Relaxed structures: TaRuIrCo

Biaxial strain was applied to TaRuIrCo in the (100) plane. Positive strain is tensile. Indices refer to the conventional cell of the ordered crystal (Pmmm). On the tetragonal axes of the simpler crystal in which Co and Ru aren't told apart, (100) is of the type {100}. The atoms and the rest of the lattice relaxed, so that the only stress is the imposed one.

TaRuIrCo (Pmmm), -0.5% biaxial strain in the (100) plane, relaxed in r2SCAN (VASP):
{"group": "Pmmm", "cell": {"a": 3.784, "b": 3.786, "c": 3.837}, "sites": [["Co", "1d", 0.5, 0, 0.5], ["Ir", "1g", 0, 0.5, 0.5], ["Ru", "1f", 0.5, 0.5, 0], ["Ta", "1a", 0, 0, 0]]}

TaRuIrCo (Pmmm), -0.5% biaxial strain in the (100) plane, relaxed in PBEsol (GPAW):
{"group": "Pmmm", "cell": {"a": 3.757, "b": 3.785, "c": 3.81}, "sites": [["Co", "1d", 0.5, 0, 0.5], ["Ir", "1g", 0, 0.5, 0.5], ["Ru", "1f", 0.5, 0.5, 0], ["Ta", "1a", 0, 0, 0]]}

TaRuIrCo (Pmmm), -1% biaxial strain in the (100) plane, relaxed in r2SCAN (VASP):
{"group": "Pmmm", "cell": {"a": 3.765, "b": 3.806, "c": 3.818}, "sites": [["Co", "1d", 0.5, 0, 0.5], ["Ir", "1g", 0, 0.5, 0.5], ["Ru", "1f", 0.5, 0.5, 0], ["Ta", "1a", 0, 0, 0]]}

TaRuIrCo (Pmmm), -1% biaxial strain in the (100) plane, relaxed in PBEsol (GPAW):
{"group": "Pmmm", "cell": {"a": 3.738, "b": 3.79, "c": 3.805}, "sites": [["Co", "1f", 0.5, 0.5, 0], ["Ir", "1g", 0, 0.5, 0.5], ["Ru", "1d", 0.5, 0, 0.5], ["Ta", "1a", 0, 0, 0]]}

TaRuIrCo (Pmmm), -1.5% biaxial strain in the (100) plane, relaxed in r2SCAN (VASP):
{"group": "Pmmm", "cell": {"a": 3.746, "b": 3.799, "c": 3.827}, "sites": [["Co", "1f", 0.5, 0.5, 0], ["Ir", "1g", 0, 0.5, 0.5], ["Ru", "1d", 0.5, 0, 0.5], ["Ta", "1a", 0, 0, 0]]}

TaRuIrCo (Pmmm), -1.5% biaxial strain in the (100) plane, relaxed in PBEsol (GPAW):
{"group": "Pmmm", "cell": {"a": 3.719, "b": 3.771, "c": 3.825}, "sites": [["Co", "1f", 0.5, 0.5, 0], ["Ir", "1g", 0, 0.5, 0.5], ["Ru", "1d", 0.5, 0, 0.5], ["Ta", "1a", 0, 0, 0]]}

TaRuIrCo (Pmmm), -1.5% biaxial strain in the (100) plane, other dimensions held, relaxed in r2SCAN (VASP):
{"group": "Pmmm", "cell": {"a": 3.746, "b": 3.766, "c": 3.799}, "sites": [["Co", "1d", 0.5, 0, 0.5], ["Ir", "1g", 0, 0.5, 0.5], ["Ru", "1f", 0.5, 0.5, 0], ["Ta", "1a", 0, 0, 0]]}

TaRuIrCo (Pmmm), -1.5% biaxial strain in the (100) plane, other dimensions held, relaxed in PBEsol (GPAW):
{"group": "Pmmm", "cell": {"a": 3.719, "b": 3.765, "c": 3.771}, "sites": [["Co", "1d", 0.5, 0, 0.5], ["Ir", "1g", 0, 0.5, 0.5], ["Ru", "1f", 0.5, 0.5, 0], ["Ta", "1a", 0, 0, 0]]}
